Crystal record: Ta3Ti3WIr5 (Cmm2)

Ta3Ti3WIr5 was built from Ti6WIr5 (Cmmm) by making a 1 + 1 superlattice of Ti and Ta (001) planes.

r2SCAN: meta-GGA DFT (our DFT code), gave the structure
HSE06: hybrid DFT (our DFT code), relaxed for itself
PBEsol: plane-wave DFT (VASP), relaxed for itself
PBEsol+SOC: plane-wave DFT (our DFT code), at the r2SCAN geometry

Computing times, on virtual CPUs of a shared AMD EPYC server
Method | k-points | One run
r2SCAN (our DFT code) | 7×5×7 | 2.2 min on 1 CPU
r2SCAN (VASP) | 7×5×7 | not given
PBEsol (VASP) | 7×5×7 | not given
PBEsol+SOC (our DFT code) | 7×5×7 | 2.1 min on 2 CPUs
r2SCAN+SOC (our DFT code) | 7×5×7 | 1.7 min on 4 CPUs
HISS (our DFT code) | 7×5×7 | 86 s on 8 CPUs
HSE06 (our DFT code) | 7×5×7 | 76 s on 8 CPUs
One run is the wall time to compute the 12-atom cell from scratch, at fixed geometry with those k-points, plus any analysis of its bands, orbitals and charges, which differs between methods.

HSE06 tends to make a metal's bands too wide and its moments too large, so a GGA is often nearer to measurement. The density of states is a broadened average over interpolated bands, and can be 20% or more from the value at the Fermi level itself.

Orthorhombic, Cmm2 (No. 35), with a = 4.243 Å, b = 12.770 Å, c = 6.872 Å
Ta 2a (0, 0, 0.247), 4e (0, 0.3287, 0.247)
Ti 2a (0, 0, 0.760), 4e (0, 0.3352, 0.751)
W 2b (0, 1/2, 0.995)
Ir 2b (0, 1/2, 0.517), 4e (0, 0.1708, 0.972), 4e (0, 0.1661, 0.520)

Formation energy (eV/atom): r2SCAN gives −0.655, HSE06 gives −0.737, PBEsol gives −0.595
Volume per atom (Å³): r2SCAN gives 15.52, HSE06 gives 15.41, PBEsol gives 15.27
Density of states within 0.4 eV of E_F (states/eV per atom): r2SCAN gives 0.61, HSE06 gives 0.41, PBEsol gives 0.67, PBEsol+SOC gives 0.69

It has no band gap in r2SCAN, and the states at the Fermi level are mainly Ta d and Ir d. It has none in HISS or HSE06 either.

At 0 K, the machine-learned potential SevenNet-0 finds no imaginary vibration in a supercell of 48 atoms.